Relaxed structures: Co3Al

In Co3Al, every Co atom was replaced by Li, Fe, Ni or Cu. Each began in the structure of Co3Al, and the atoms and the lattice relaxed within its symmetry.

Li3Al (Fm-3m), relaxed in PBEsol:
{"group": "Fm-3m", "cell": {"a": 6.421}, "sites": [["Al", "4b", 0, 0, 0.5], ["Li", "4a", 0, 0, 0], ["Li", "8c", 0.25, 0.25, 0.25]]}

Li3Al (Fm-3m), relaxed in r2SCAN:
{"group": "Fm-3m", "cell": {"a": 6.483}, "sites": [["Al", "4b", 0, 0, 0.5], ["Li", "4a", 0, 0, 0], ["Li", "8c", 0.25, 0.25, 0.25]]}

Li3Al (started in Fm-3m), relaxed in HSE06:
{"group": "I4/mmm", "cell": {"a": 4.564, "c": 6.457}, "sites": [["Al", "2b", 0, 0, 0.5], ["Li", "2a", 0, 0, 0], ["Li", "4d", 0, 0.5, 0.25]]}

Cu3Al (I4/mmm), held on the lattice of Co3Al, relaxed in PBEsol:
{"group": "I4/mmm", "cell": {"a": 3.958, "c": 5.602}, "sites": [["Al", "2b", 0, 0, 0.5], ["Cu", "2a", 0, 0, 0], ["Cu", "4d", 0, 0.5, 0.25]]}

Cu3Al (I4/mmm), held on the lattice of Co3Al, relaxed in r2SCAN:
{"group": "I4/mmm", "cell": {"a": 3.996, "c": 5.664}, "sites": [["Al", "2b", 0, 0, 0.5], ["Cu", "2a", 0, 0, 0], ["Cu", "4d", 0, 0.5, 0.25]]}

Cu3Al (started in I4/mmm), held on the lattice of Co3Al, relaxed in HSE06:
{"group": "Fm-3m", "cell": {"a": 5.76}, "sites": [["Al", "4b", 0, 0, 0.5], ["Cu", "4a", 0, 0, 0], ["Cu", "8c", 0.25, 0.25, 0.25]]}
